Relaxed structures: CsNa2BO3

Films of CsNa2BO3 with (100) faces were cut to different thicknesses. Each has the bulk's composition, and bare surfaces. The in-plane lattice was held at the bulk's, and all atoms relaxed.

The (100) surface of CsNa2BO3 (Pmmn), 5.9 Å film, relaxed in PBE (GPAW):
14
Lattice="6.3216 0 0 0 5.6748 0 0 0 18.3386" pbc="T T F"
Cs 0 4.091 6.531
O 3.161 3.05 7.093
Na 1.838 1.376 8.283
Na 4.483 1.376 8.283
B 3.161 3.753 8.277
O 3.161 5.151 8.399
O 0 2.661 8.835
O 3.161 3.014 9.503
O 0 0.524 9.939
B 0 1.922 10.062
Na 1.322 4.299 10.056
Na 4.999 4.299 10.056
O 0 2.625 11.246
Cs 3.161 1.584 11.807

The (100) surface of CsNa2BO3 (Pmmn), 8.8 Å film, relaxed in PBE (GPAW):
21
Lattice="6.3216 0 0 0 5.6748 0 0 0 21.269" pbc="T T F"
O 3.161 3.614 6.712
Cs 0 4.924 7.242
O 3.161 0.149 7.771
B 3.161 4.425 7.826
Na 1.877 2.043 7.902
Na 4.445 2.043 7.902
O 3.161 3.756 9.084
O 0 1.995 9.417
Cs 3.161 0.678 10.634
B 0 1.249 10.634
Na 1.429 3.694 10.634
Na 4.892 3.694 10.634
O 0 5.547 10.634
O 0 1.995 11.852
O 3.161 3.756 12.185
Na 1.877 2.043 13.367
Na 4.445 2.043 13.367
B 3.161 4.425 13.443
O 3.161 0.149 13.498
Cs 0 4.924 14.027
O 3.161 3.614 14.557

The (100) surface of CsNa2BO3 (Pmmn), 11.7 Å film, relaxed in PBE (GPAW):
28
Lattice="6.3216 0 0 0 5.6748 0 0 0 24.1994" pbc="T T F"
O 3.161 3.518 6.813
Cs 0 4.766 7.281
Na 1.889 1.886 7.847
Na 4.433 1.886 7.847
O 3.161 0.011 7.941
B 3.161 4.293 7.955
O 0 1.895 9.127
O 3.161 3.585 9.197
B 0 1.156 10.336
O 0 5.443 10.338
Na 1.408 3.577 10.588
Na 4.914 3.577 10.588
Cs 3.161 0.605 10.808
O 0 1.896 11.542
O 3.161 3.779 12.657
Cs 0 5.07 13.391
Na 1.753 2.097 13.611
Na 4.569 2.097 13.611
O 3.161 0.231 13.861
B 3.161 4.519 13.863
O 0 2.09 15.002
O 3.161 3.78 15.072
B 0 1.382 16.245
O 0 5.664 16.259
Na 1.272 3.788 16.353
Na 5.05 3.788 16.353
Cs 3.161 0.908 16.918
O 0 2.156 17.386

The (100) surface of CsNa2BO3 (Pmmn), 14.7 Å film, relaxed in PBE (GPAW):
35
Lattice="6.3216 0 0 0 5.6748 0 0 0 27.1299" pbc="T T F"
O 3.161 3.61 6.758
Cs 0 4.891 7.327
O 3.161 0.127 7.846
Na 1.879 2.013 7.862
Na 4.442 2.013 7.862
B 3.161 4.406 7.882
O 3.161 3.72 9.135
O 0 1.982 9.284
B 0 1.241 10.496
O 0 5.532 10.497
Na 1.444 3.665 10.626
Na 4.878 3.665 10.626
Cs 3.161 0.719 10.701
O 0 1.981 11.71
O 3.161 3.729 12.369
O 3.161 0.186 13.565
Na 1.714 2.1 13.565
Na 4.607 2.1 13.565
B 3.161 4.465 13.565
Cs 0 5.045 13.565
O 3.161 3.729 14.761
O 0 1.981 15.42
Cs 3.161 0.719 16.429
Na 1.444 3.665 16.504
Na 4.878 3.665 16.504
B 0 1.241 16.634
O 0 5.532 16.633
O 0 1.982 17.846
O 3.161 3.72 17.995
B 3.161 4.406 19.247
O 3.161 0.127 19.284
Na 1.879 2.013 19.268
Na 4.442 2.013 19.268
Cs 0 4.891 19.803
O 3.161 3.61 20.372
